Crystal record: Ti4Si3C (Fmmm)

This crystal was modelled from TiSi (Pmm2) by replacing 25% of the Si by Ge in an ordered pattern, then replacing Ge by C.

Method
Structure relaxed by r2SCAN in the program VASP. Relaxed separately: PBEsol (VASP) and the machine-learned potential PET-MAD-S 1.6.

Computing times, on virtual CPUs of a shared server
Method | k-points | One run
r2SCAN (VASP) | 8×8×8 | not given
r2SCAN (GPAW) | 8×8×8 | 5.4 min on 8 CPUs
PBEsol (VASP) | 8×8×8 | not given
SCAN (VASP) | 8×8×8 | not given
PET-MAD-S 1.6 | n/a | under 1 s on 1 CPU
One run is the wall time to compute the 8-atom cell from scratch, at fixed geometry with those k-points, plus any analysis of its bands, orbitals and charges, which differs between methods.

A machine-learned potential finds that this structure, once disturbed, distorts and gains at least 323 meV per atom. The density of states is a broadened average over interpolated bands, and can be 20% or more from the value at the Fermi level itself. The formation energy's elemental references include diamond-cubic C.

Structure
The crystal is orthorhombic (Fmmm). Its primitive cell in JSON:
{"lattice_angstrom": [[3.5399, 3.4829, 0.0], [-3.5399, 3.4829, 0.0], [-3.5399, 0.0, 4.5271]], "species": ["C", "Si", "Si", "Si", "Ti", "Ti", "Ti", "Ti"], "fractional": [[0.5254, 0.9746, 0.0508], [0.5254, 0.9746, 0.5508], [0.0254, 0.4746, 0.0508], [0.0254, 0.4746, 0.5508], [0.5254, 0.4746, 0.5508], [0.5254, 0.4746, 0.0508], [0.0254, 0.9746, 0.5508], [0.0254, 0.9746, 0.0508]]}

Stability
At 0 K, PET-MAD-S 1.6 finds it unstable, with imaginary vibration at the zone centre (down to 248i cm⁻¹).

Properties
Formation energy (eV/atom): r2SCAN gives −0.148, PBEsol gives −0.206, PET-MAD-S 1.6 gives −0.134
Volume per atom (Å³): r2SCAN gives 13.95, PBEsol gives 13.42, PET-MAD-S 1.6 gives 13.79
Density of states at E_F (states/eV per atom): r2SCAN gives 0.45, PBEsol gives 0.55

It has no band gap in r2SCAN, and the states at the Fermi level are mainly Ti d.